Relaxed structures: PbSnF4

In PbSnF4, every Pb atom was replaced by Ge, Sr or Ba. Each began in the structure of PbSnF4, and the atoms and the lattice relaxed within its symmetry.

PbSnF4 (P4/nmm), unstable to distortion according to a learned potential, relaxed in rev-vdW-DF2 (VASP):
{"group": "P4/nmm", "origin": 2, "cell": {"a": 4.369, "c": 10.189}, "sites": [["F", "2b", 0.25, 0.75, 0.5], ["F", "2c", 0.25, 0.25, 0.3348], ["F", "4f", 0.25, 0.75, 0.1911], ["Pb", "2c", 0.25, 0.25, 0.622], ["Sn", "2c", 0.25, 0.25, 0.1279]]}

BaSnF4 (P4/nmm), relaxed in rev-vdW-DF2 (VASP):
{"group": "P4/nmm", "origin": 2, "cell": {"a": 4.392, "c": 10.828}, "sites": [["Ba", "2c", 0.25, 0.25, 0.6358], ["F", "2b", 0.25, 0.75, 0.5], ["F", "2c", 0.25, 0.25, 0.3142], ["F", "4f", 0.25, 0.75, 0.1799], ["Sn", "2c", 0.25, 0.25, 0.1203]]}

BaSnF4 (P4/nmm), held on the lattice of PbSnF4, relaxed in rev-vdW-DF2 (VASP):
{"group": "P4/nmm", "origin": 2, "cell": {"a": 4.369, "c": 10.186}, "sites": [["Ba", "2c", 0.25, 0.25, 0.6405], ["F", "2b", 0.25, 0.75, 0.5], ["F", "2c", 0.25, 0.25, 0.312], ["F", "4f", 0.25, 0.75, 0.1703], ["Sn", "2c", 0.25, 0.25, 0.1067]]}
